Relaxed structures: Hf3ZrTaS10

In Hf3ZrTaS10, one Hf atom in 9 (site 2 of 3) was replaced by Ti, V or Nb. All runs used one cell of 45 atoms, in which the atoms and the lattice relaxed.

Hf3ZrTaS10 (P3m1), relaxed in rVV10:
{"group": "P3m1", "cell": {"a": 3.625, "c": 29.288}, "sites": [["Hf", "1a", 0, 0, 0.0015], ["Hf", "1a", 0, 0, 0.3985], ["Hf", "1a", 0, 0, 0.8006], ["S", "1b", "1/3", "2/3", 0.1508], ["S", "1b", "1/3", "2/3", 0.348], ["S", "1b", "1/3", "2/3", 0.5484], ["S", "1b", "1/3", "2/3", 0.7503], ["S", "1b", "1/3", "2/3", 0.9512], ["S", "1c", "2/3", "1/3", 0.0519], ["S", "1c", "2/3", "1/3", 0.2492], ["S", "1c", "2/3", "1/3", 0.4487], ["S", "1c", "2/3", "1/3", 0.6506], ["S", "1c", "2/3", "1/3", 0.8509], ["Ta", "1a", 0, 0, 0.2], ["Zr", "1a", 0, 0, 0.5995]]}

Ti substituting for Hf (site 2 of 3) in Hf3ZrTaS10 (P3m1), 1 in 9, relaxed in rVV10:
{"group": "P31m", "cell": {"a": 6.254, "c": 29.257}, "sites": [["Hf", "1a", 0, 0, 0.0017], ["Hf", "1a", 0, 0, 0.8001], ["Hf", "2b", "1/3", "2/3", 0.0017], ["Hf", "2b", "1/3", "2/3", 0.3985], ["Hf", "2b", "1/3", "2/3", 0.8001], ["S", "3c", 0, 0.3228, 0.4477], ["S", "3c", 0, 0.3333, 0.6498], ["S", "3c", 0, 0.3333, 0.8508], ["S", "3c", 0, 0.3333, 0.0524], ["S", "3c", 0, 0.3335, 0.2506], ["S", "3c", 0, 0.6665, 0.5471], ["S", "3c", 0, 0.6667, 0.7496], ["S", "3c", 0, 0.6667, 0.9512], ["S", "3c", 0, 0.6667, 0.1516], ["S", "3c", 0, 0.6774, 0.3493], ["Ta", "1a", 0, 0, 0.2011], ["Ta", "2b", "1/3", "2/3", 0.2011], ["Ti", "1a", 0, 0, 0.3989], ["Zr", "1a", 0, 0, 0.5984], ["Zr", "2b", "1/3", "2/3", 0.5985]]}

V substituting for Hf (site 2 of 3) in Hf3ZrTaS10 (P3m1), 1 in 9, spin-polarized, relaxed in rVV10:
{"group": "P31m", "cell": {"a": 6.246, "c": 29.187}, "sites": [["Hf", "1a", 0, 0, 0.2], ["Hf", "1a", 0, 0, 0.998], ["Hf", "2b", "1/3", "2/3", 0.2], ["Hf", "2b", "1/3", "2/3", 0.6017], ["Hf", "2b", "1/3", "2/3", 0.998], ["S", "3c", 0, 0.3196, 0.6508], ["S", "3c", 0, 0.3333, 0.0487], ["S", "3c", 0, "1/3", 0.2507], ["S", "3c", 0, 0.3333, 0.8479], ["S", "3c", 0, 0.3335, 0.4537], ["S", "3c", 0, 0.6666, 0.7485], ["S", "3c", 0, 0.6667, 0.947], ["S", "3c", 0, "2/3", 0.1491], ["S", "3c", 0, 0.6667, 0.3506], ["S", "3c", 0, 0.6806, 0.553], ["Ta", "1a", 0, 0, 0.7981], ["Ta", "2b", "1/3", "2/3", 0.7981], ["V", "1a", 0, 0, 0.6015], ["Zr", "1a", 0, 0, 0.4023], ["Zr", "2b", "1/3", "2/3", 0.4022]]}

Nb substituting for Hf (site 2 of 3) in Hf3ZrTaS10 (P3m1), 1 in 9, relaxed in rVV10:
{"group": "P31m", "cell": {"a": 6.247, "c": 29.295}, "sites": [["Hf", "1a", 0, 0, 0.0016], ["Hf", "1a", 0, 0, 0.8003], ["Hf", "2b", "1/3", "2/3", 0.0016], ["Hf", "2b", "1/3", "2/3", 0.3984], ["Hf", "2b", "1/3", "2/3", 0.8003], ["Nb", "1a", 0, 0, 0.3988], ["S", "3c", 0, 0.3278, 0.4489], ["S", "3c", 0, "1/3", 0.0523], ["S", "3c", 0, 0.3333, 0.851], ["S", "3c", 0, 0.3334, 0.6502], ["S", "3c", 0, 0.3334, 0.2501], ["S", "3c", 0, 0.6666, 0.1511], ["S", "3c", 0, 0.6667, 0.9511], ["S", "3c", 0, 0.6667, 0.7498], ["S", "3c", 0, 0.6667, 0.5475], ["S", "3c", 0, 0.6724, 0.348], ["Ta", "1a", 0, 0, 0.2006], ["Ta", "2b", "1/3", "2/3", 0.2006], ["Zr", "1a", 0, 0, 0.5989], ["Zr", "2b", "1/3", "2/3", 0.5989]]}
